Relaxed structures: YPt6Ga

In YPt6Ga, one Pt atom in 24 (next to 2 Ga, 8 Pt and 2 Y) was replaced by Cu or Pd. All runs used one cell of 32 atoms, in which the atoms and the lattice relaxed.

YPt6Ga (P4/mmm), relaxed in r2SCAN:
{"group": "P4/mmm", "cell": {"a": 4.039, "c": 7.887}, "sites": [["Ga", "1b", 0, 0, 0.5], ["Pt", "1c", 0.5, 0.5, 0], ["Pt", "1d", 0.5, 0.5, 0.5], ["Pt", "4i", 0, 0.5, 0.2655], ["Y", "1a", 0, 0, 0]]}

YPt6Ga (P4/mmm), relaxed in PBEsol:
{"group": "P4/mmm", "cell": {"a": 4.008, "c": 7.854}, "sites": [["Ga", "1b", 0, 0, 0.5], ["Pt", "1c", 0.5, 0.5, 0], ["Pt", "1d", 0.5, 0.5, 0.5], ["Pt", "4i", 0, 0.5, 0.264], ["Y", "1a", 0, 0, 0]]}

YPt6Ga (P4/mmm), relaxed in HSE06:
{"group": "P4/mmm", "cell": {"a": 4.034, "c": 7.853}, "sites": [["Ga", "1b", 0, 0, 0.5], ["Pt", "1c", 0.5, 0.5, 0], ["Pt", "1d", 0.5, 0.5, 0.5], ["Pt", "4i", 0, 0.5, 0.2655], ["Y", "1a", 0, 0, 0]]}

Cu substituting for Pt (next to 2 Ga, 8 Pt and 2 Y) in YPt6Ga (P4/mmm), 1 in 24, relaxed in r2SCAN:
32
Lattice="0 8.0527 0 -8.0831 0 0 4.0415 4.0264 7.8733" pbc="T T T"
Y -4.042 0.068 0.022
Pt -6.121 2.013 0.026
Pt -1.962 2.013 0.026
Y -4.042 3.959 0.022
Pt -6.029 6.04 0.017
Pt -2.054 6.04 0.017
Cu 0 2.013 2.007
Pt -4.042 6.04 2.033
Pt -6.106 4 2.085
Pt -1.977 4 2.085
Pt 0 6.04 2.128
Pt -6.106 8.079 2.085
Pt -1.977 8.079 2.085
Pt -4.042 2.013 2.239
Pt -1.823 2.013 3.918
Pt 1.823 2.013 3.918
Ga 0 3.999 3.933
Ga -4.042 4.066 3.938
Pt -5.977 6.04 3.915
Pt -2.106 6.04 3.915
Ga -4.042 8.013 3.938
Ga 0 8.08 3.933
Pt 0 6.04 5.684
Pt -4.042 10.066 5.685
Pt -2.017 4.025 5.781
Pt 2.017 4.025 5.781
Pt -4.042 6.04 5.836
Pt -2.017 8.054 5.781
Pt 2.017 8.054 5.781
Pt 0 10.066 5.91
Y -4.042 8.107 7.853
Y -4.042 12.025 7.853

Cu substituting for Pt (next to 2 Ga, 8 Pt and 2 Y) in YPt6Ga (P4/mmm), 1 in 24, relaxed in PBEsol:
32
Lattice="0 8.004 0 -8.0098 0 0 4.0049 4.002 7.8367" pbc="T T T"
Y -4.005 0.047 0.017
Pt -6.047 2.001 0.024
Pt -1.963 2.001 0.024
Y -4.005 3.955 0.017
Pt -5.989 6.003 0.012
Pt -2.021 6.003 0.012
Cu 0 2.001 2.009
Pt -4.005 6.003 2.025
Pt -6.044 3.979 2.067
Pt -1.965 3.979 2.067
Pt 0 6.003 2.093
Pt -6.044 8.027 2.067
Pt -1.965 8.027 2.067
Pt -4.005 2.001 2.179
Pt -1.846 2.001 3.9
Pt 1.846 2.001 3.9
Ga -4.005 4.027 3.917
Ga 0 3.98 3.913
Pt -5.944 6.003 3.9
Pt -2.066 6.003 3.9
Ga -4.005 7.979 3.917
Ga 0 8.026 3.913
Pt 0 6.003 5.695
Pt -4.005 10.005 5.701
Pt -2.001 4.002 5.764
Pt 2.001 4.002 5.764
Pt -4.005 6.003 5.808
Pt -2.001 8.004 5.764
Pt 2.001 8.004 5.764
Pt 0 10.005 5.864
Y -4.005 8.038 7.825
Y -4.005 11.972 7.825

Cu substituting for Pt (next to 2 Ga, 8 Pt and 2 Y) in YPt6Ga (P4/mmm), 1 in 24, relaxed in HSE06:
32
Lattice="0 8.0413 0 -8.0682 0 0 4.0341 4.0207 7.8504" pbc="T T T"
Y -4.034 0.052 0.013
Pt -6.094 2.01 0.017
Pt -1.975 2.01 0.017
Y -4.034 3.968 0.013
Pt -6.023 6.031 0.02
Pt -2.045 6.031 0.02
Cu 0 2.01 2.017
Pt -4.034 6.031 2.036
Pt -6.09 3.994 2.076
Pt -1.978 3.994 2.076
Pt 0 6.031 2.115
Pt -6.09 8.068 2.076
Pt -1.978 8.068 2.076
Pt -4.034 2.01 2.19
Pt -1.863 2.01 3.91
Pt 1.863 2.01 3.91
Ga -4.034 4.037 3.926
Ga 0 3.998 3.928
Pt -5.971 6.031 3.902
Pt -2.097 6.031 3.902
Ga -4.034 8.025 3.926
Ga 0 8.064 3.928
Pt 0 6.031 5.672
Pt -4.034 10.052 5.724
Pt -2.02 4.019 5.764
Pt 2.02 4.019 5.764
Pt -4.034 6.031 5.813
Pt -2.02 8.043 5.764
Pt 2.02 8.043 5.764
Pt 0 10.052 5.869
Y -4.034 8.082 7.838
Y -4.034 12.021 7.838

Pd substituting for Pt (next to 2 Ga, 8 Pt and 2 Y) in YPt6Ga (P4/mmm), 1 in 24, relaxed in r2SCAN:
32
Lattice="0 8.0712 0 -8.0939 0 0 4.0469 4.0356 7.877" pbc="T T T"
Pt -6.066 2.018 0.002
Pt -2.028 2.018 0.002
Y 0 4.031 0.028
Pt -6.071 6.053 0.003
Pt -2.023 6.053 0.003
Y 0 8.076 0.028
Pt -4.047 2.018 2.069
Pd 0 2.018 2.128
Pt -6.06 4.033 2.093
Pt -2.034 4.033 2.093
Pt -4.047 6.053 2.056
Pt 0 6.053 2.127
Pt -6.06 8.074 2.093
Pt -2.034 8.074 2.093
Pt -6.028 2.018 3.939
Pt -2.065 2.018 3.939
Ga -4.047 4.036 3.942
Ga 0 4.025 3.926
Pt -6.02 6.053 3.934
Pt -2.074 6.053 3.934
Ga -4.047 8.071 3.942
Ga 0 8.081 3.926
Pt 0 6.053 5.724
Pt 0 10.089 5.744
Pt -2.035 4.037 5.788
Pt 2.035 4.037 5.788
Pt -4.047 6.053 5.82
Pt -2.035 8.07 5.788
Pt 2.035 8.07 5.788
Pt -4.047 10.089 5.832
Y 0 4.038 7.854
Y 0 8.069 7.854

Pd substituting for Pt (next to 2 Ga, 8 Pt and 2 Y) in YPt6Ga (P4/mmm), 1 in 24, relaxed in PBEsol:
32
Lattice="0 8.0109 0 -8.03 0 0 4.015 4.0055 7.8427" pbc="T T T"
Pt -6.017 2.003 0.001
Pt -2.013 2.003 0.001
Y 0 3.999 0.022
Pt -6.024 6.008 0.002
Pt -2.006 6.008 0.002
Y 0 8.017 0.022
Pt -4.015 6.008 2.047
Pt -4.015 2.003 2.055
Pd 0 2.003 2.099
Pt -6.014 4.003 2.072
Pt -2.016 4.003 2.072
Pt 0 6.008 2.094
Pt -6.014 8.013 2.072
Pt -2.016 8.013 2.072
Pt -5.991 2.003 3.921
Pt -2.039 2.003 3.921
Ga -4.015 4.006 3.925
Ga 0 3.993 3.908
Pt -5.988 6.008 3.918
Pt -2.042 6.008 3.918
Ga -4.015 8.01 3.925
Ga 0 8.023 3.908
Pt 0 6.008 5.726
Pt 0 10.014 5.744
Pt -2.015 4.007 5.774
Pt 2.015 4.007 5.774
Pt -4.015 6.008 5.796
Pt -2.015 8.01 5.774
Pt 2.015 8.01 5.774
Pt -4.015 10.014 5.807
Y 0 4.007 7.826
Y 0 8.01 7.826

Pd substituting for Pt (next to 2 Ga, 8 Pt and 2 Y) in YPt6Ga (P4/mmm), 1 in 24, relaxed in HSE06:
32
Lattice="0 8.0546 0 -8.0864 0 0 4.0432 4.0273 7.8491" pbc="T T T"
Pt -6.055 2.014 0
Pt -2.032 2.014 0
Y 0 4.018 0.032
Pt -6.066 6.041 0.006
Pt -2.021 6.041 0.006
Y 0 8.064 0.032
Pt -4.043 2.014 2.061
Pd 0 2.014 2.118
Pt -6.051 4.024 2.084
Pt -2.035 4.024 2.084
Pt -4.043 6.041 2.052
Pt 0 6.041 2.115
Pt -6.051 8.058 2.084
Pt -2.035 8.058 2.084
Pt -6.016 2.014 3.924
Pt -2.071 2.014 3.924
Ga -4.043 4.025 3.929
Ga 0 4.017 3.91
Pt -6.019 6.041 3.919
Pt -2.068 6.041 3.919
Ga -4.043 8.057 3.929
Ga 0 8.065 3.91
Pt 0 6.041 5.706
Pt 0 10.068 5.72
Pt -2.036 4.028 5.769
Pt 2.036 4.028 5.769
Pt -4.043 6.041 5.795
Pt -2.036 8.054 5.769
Pt 2.036 8.054 5.769
Pt -4.043 10.068 5.822
Y 0 4.027 7.824
Y 0 8.054 7.824
